Computed properties of Ba3CaPb2O9 (P-3m1)

Ba3CaPb2O9 was built from Ba3CaSn2O9 (P-3m1) by replacing Sn by Pb.

VASP relaxed the cell in r2SCAN, with PBE PAW potentials (O, Ca_sv, Ba_sv_GW, Pb_d), a 520 eV cutoff, Gaussian smearing of 0.1 eV. A copy was also relaxed with the machine-learned potential MACE-MPA-0.

Computing times, on virtual CPUs of a shared Intel Xeon server
Method | k-points | One run
r2SCAN (VASP) | 7×7×5 | not given
r2SCAN (GPAW) | 7×7×5 | 10 min on 8 CPUs
MACE-MPA-0 | n/a | under 1 s on 1 CPU
One run is the wall time to compute the 15-atom cell from scratch, at fixed geometry with those k-points, plus any analysis of its bands, orbitals and charges, which differs between methods.

A machine-learned potential finds that this structure, once disturbed, distorts and gains at least 14 meV per atom. The density of states is a broadened average over interpolated bands, and can be 20% or more from the value at the Fermi level itself.

data_Ba3CaPb2O9
_symmetry_space_group_name_H-M 'P-3m1'
_symmetry_Int_Tables_number 164
_cell_length_a 6.106
_cell_length_b 6.106
_cell_length_c 7.536
_cell_angle_alpha 90
_cell_angle_beta 90
_cell_angle_gamma 120
loop_
_atom_site_label
_atom_site_fract_x
_atom_site_fract_y
_atom_site_fract_z
O1 0 0.5 0
O2 0.3408 0.1704 0.3254
Ca1 0 0 0.5
Pb1 0.6667 0.3333 0.1653
Ba1 0 0 0
Ba2 0.3333 0.6667 0.3396

Property | Method and value
Formation energy (eV/atom) | r2SCAN gives −2.009, MACE-MPA-0 gives −1.927
Volume per atom (Å³) | r2SCAN gives 16.22, MACE-MPA-0 gives 17.09
Density of states within 0.4 eV of E_F (states/eV per atom) | r2SCAN gives 0.85

It has no band gap in r2SCAN, and the states at the Fermi level are mainly O p. The hybrid HSE06 in the program VASP has no result, as it failed a test of convergence.

At 0 K, MACE-MPA-0 finds it unstable, with imaginary vibration at the zone centre (down to 122i cm⁻¹).